Relaxed structures: MoIr3O8

In MoIr3O8, one O atom in 16 (next to 3 Ir) was replaced by F or Cl. All runs used one cell of 24 atoms, in which the atoms and the lattice relaxed.

F substituting for O (next to 3 Ir) in MoIr3O8 (R-3), 1 in 16, relaxed in r2SCAN (VASP):
{"group": "R3", "cell": {"a": 6.989, "c": 17.034}, "sites": [["F", "3a", 0, 0, 0.6769], ["Ir", "9b", 0.0107, 0.5038, 0.0005], ["Ir", "9b", 0.167, 0.3341, 0.8329], ["Mo", "3a", 0, 0, 0.5024], ["Mo", "3a", 0, 0, 0.9989], ["O", "3a", 0, 0, 0.171], ["O", "3a", 0, 0, 0.3218], ["O", "3a", 0, 0, 0.828], ["O", "9b", 0.0319, 0.2564, 0.443], ["O", "9b", 0.0383, 0.2631, 0.9425], ["O", "9b", 0.1054, 0.7026, 0.7231], ["O", "9b", 0.1055, 0.702, 0.225]]}

F substituting for O (next to 3 Ir) in MoIr3O8 (R-3), 1 in 16, relaxed in PBEsol (VASP):
{"group": "R3", "cell": {"a": 6.962, "c": 16.887}, "sites": [["F", "3a", 0, 0, 0.6782], ["Ir", "9b", 0.0108, 0.5041, 0.0005], ["Ir", "9b", 0.1668, 0.334, 0.8328], ["Mo", "3a", 0, 0, 0.5027], ["Mo", "3a", 0, 0, 0.999], ["O", "3a", 0, 0, 0.1697], ["O", "3a", 0, 0, 0.3202], ["O", "3a", 0, 0, 0.8294], ["O", "9b", 0.0314, 0.2574, 0.4428], ["O", "9b", 0.0377, 0.2647, 0.9424], ["O", "9b", 0.103, 0.7015, 0.2252], ["O", "9b", 0.1034, 0.702, 0.7232]]}

F substituting for O (next to 3 Ir) in MoIr3O8 (R-3), 1 in 16, relaxed in LDA (SIESTA):
{"group": "R3", "cell": {"a": 6.905, "c": 16.704}, "sites": [["F", "3a", 0, 0, 0.6795], ["Ir", "9b", 0.0105, 0.504, 0.0004], ["Ir", "9b", 0.1665, 0.3339, 0.8328], ["Mo", "3a", 0, 0, 0.503], ["Mo", "3a", 0, 0, 0.999], ["O", "3a", 0, 0, 0.1696], ["O", "3a", 0, 0, 0.3195], ["O", "3a", 0, 0, 0.8293], ["O", "9b", 0.0298, 0.2579, 0.4424], ["O", "9b", 0.036, 0.2655, 0.9421], ["O", "9b", 0.1004, 0.6998, 0.2255], ["O", "9b", 0.1012, 0.7004, 0.7236]]}

Cl substituting for O (next to 3 Ir) in MoIr3O8 (R-3), 1 in 16, relaxed in r2SCAN (VASP):
{"group": "R3", "cell": {"a": 7.125, "c": 16.831}, "sites": [["Cl", "3a", 0, 0, 0.6891], ["Ir", "9b", 0.0179, 0.512, 0.9997], ["Ir", "9b", 0.17, 0.3409, 0.8325], ["Mo", "3a", 0, 0, 0.501], ["Mo", "3a", 0, 0, 0.9884], ["O", "3a", 0, 0, 0.1679], ["O", "3a", 0, 0, 0.3187], ["O", "3a", 0, 0, 0.8472], ["O", "9b", 0.0319, 0.255, 0.4437], ["O", "9b", 0.0388, 0.2731, 0.9426], ["O", "9b", 0.1025, 0.7028, 0.223], ["O", "9b", 0.1107, 0.6961, 0.721]]}

Cl substituting for O (next to 3 Ir) in MoIr3O8 (R-3), 1 in 16, relaxed in PBEsol (VASP):
{"group": "R3", "cell": {"a": 7.096, "c": 16.669}, "sites": [["Cl", "3a", 0, 0, 0.6902], ["Ir", "9b", 0.0172, 0.5103, 0.9995], ["Ir", "9b", 0.1687, 0.3383, 0.8326], ["Mo", "3a", 0, 0, 0.5012], ["Mo", "3a", 0, 0, 0.9928], ["O", "3a", 0, 0, 0.1619], ["O", "3a", 0, 0, 0.3168], ["O", "3a", 0, 0, 0.8474], ["O", "9b", 0.0308, 0.2568, 0.4436], ["O", "9b", 0.0384, 0.2725, 0.9427], ["O", "9b", 0.1005, 0.7019, 0.2231], ["O", "9b", 0.1052, 0.6953, 0.7216]]}

Cl substituting for O (next to 3 Ir) in MoIr3O8 (R-3), 1 in 16, relaxed in LDA (SIESTA):
{"group": "R3", "cell": {"a": 7.039, "c": 16.5}, "sites": [["Cl", "3a", 0, 0, 0.6898], ["Ir", "9b", 0.0174, 0.51, 0.9994], ["Ir", "9b", 0.1683, 0.3376, 0.8326], ["Mo", "3a", 0, 0, 0.5015], ["Mo", "3a", 0, 0, 0.9946], ["O", "3a", 0, 0, 0.1617], ["O", "3a", 0, 0, 0.3158], ["O", "3a", 0, 0, 0.8461], ["O", "9b", 0.0297, 0.2577, 0.4434], ["O", "9b", 0.037, 0.2723, 0.9425], ["O", "9b", 0.0985, 0.7007, 0.2234], ["O", "9b", 0.1021, 0.6935, 0.7222]]}
